Relaxed structures: BaAuSn3

Biaxial strain was applied to BaAuSn3 in the (001) plane. Positive strain is tensile. The atoms and the rest of the lattice relaxed, so that the only stress is the imposed one.

BaAuSn3 (I4mm), relaxed in r2SCAN (VASP):
{"group": "I4mm", "cell": {"a": 5.06, "c": 11.17}, "sites": [["Au", "2a", 0, 0, 0.6432], ["Ba", "2a", 0, 0, 0.9991], ["Sn", "2a", 0, 0, 0.3987], ["Sn", "4b", 0, 0.5, 0.2505]]}

BaAuSn3 (I4mm), relaxed in PBEsol (VASP):
{"group": "I4mm", "cell": {"a": 5.009, "c": 11.047}, "sites": [["Au", "2a", 0, 0, 0.6432], ["Ba", "2a", 0, 0, 0.9982], ["Sn", "2a", 0, 0, 0.3996], ["Sn", "4b", 0, 0.5, 0.2505]]}

BaAuSn3 (I4mm), -1% biaxial strain in the (001) plane, relaxed in r2SCAN (VASP):
{"group": "I4mm", "cell": {"a": 5.009, "c": 11.29}, "sites": [["Au", "2a", 0, 0, 0.6412], ["Ba", "2a", 0, 0, 0.9996], ["Sn", "2a", 0, 0, 0.3996], ["Sn", "4b", 0, 0.5, 0.2509]]}

BaAuSn3 (I4mm), -1% biaxial strain in the (001) plane, relaxed in PBEsol (VASP):
{"group": "I4mm", "cell": {"a": 4.96, "c": 11.171}, "sites": [["Au", "2a", 0, 0, 0.6413], ["Ba", "2a", 0, 0, 0.9985], ["Sn", "2a", 0, 0, 0.4006], ["Sn", "4b", 0, 0.5, 0.2508]]}

BaAuSn3 (I4mm), -2% biaxial strain in the (001) plane, relaxed in r2SCAN (VASP):
{"group": "I4mm", "cell": {"a": 4.958, "c": 11.399}, "sites": [["Au", "2a", 0, 0, 0.6391], ["Ba", "2a", 0, 0, 0.0004], ["Sn", "2a", 0, 0, 0.4001], ["Sn", "4b", 0, 0.5, 0.2512]]}

BaAuSn3 (I4mm), -2% biaxial strain in the (001) plane, relaxed in PBEsol (VASP):
{"group": "I4mm", "cell": {"a": 4.909, "c": 11.286}, "sites": [["Au", "2a", 0, 0, 0.6392], ["Ba", "2a", 0, 0, 0.9992], ["Sn", "2a", 0, 0, 0.4012], ["Sn", "4b", 0, 0.5, 0.2512]]}

BaAuSn3 (I4mm), -3% biaxial strain in the (001) plane, relaxed in r2SCAN (VASP):
{"group": "I4mm", "cell": {"a": 4.907, "c": 11.51}, "sites": [["Au", "2a", 0, 0, 0.637], ["Ba", "2a", 0, 0, 0.0015], ["Sn", "2a", 0, 0, 0.4005], ["Sn", "4b", 0, 0.5, 0.2515]]}

BaAuSn3 (I4mm), -3% biaxial strain in the (001) plane, relaxed in PBEsol (VASP):
{"group": "I4mm", "cell": {"a": 4.859, "c": 11.403}, "sites": [["Au", "2a", 0, 0, 0.637], ["Ba", "2a", 0, 0, 0.0002], ["Sn", "2a", 0, 0, 0.4017], ["Sn", "4b", 0, 0.5, 0.2516]]}

BaAuSn3 (I4mm), -3% biaxial strain in the (001) plane, other dimensions held, relaxed in r2SCAN (VASP):
{"group": "I4mm", "cell": {"a": 4.907, "c": 11.171}, "sites": [["Au", "2a", 0, 0, 0.6394], ["Ba", "2a", 0, 0, 0.0001], ["Sn", "2a", 0, 0, 0.3999], ["Sn", "4b", 0, 0.5, 0.2513]]}

BaAuSn3 (I4mm), -3% biaxial strain in the (001) plane, other dimensions held, relaxed in PBEsol (VASP):
{"group": "I4mm", "cell": {"a": 4.859, "c": 11.046}, "sites": [["Au", "2a", 0, 0, 0.6397], ["Ba", "2a", 0, 0, 0.999], ["Sn", "2a", 0, 0, 0.4008], ["Sn", "4b", 0, 0.5, 0.2513]]}
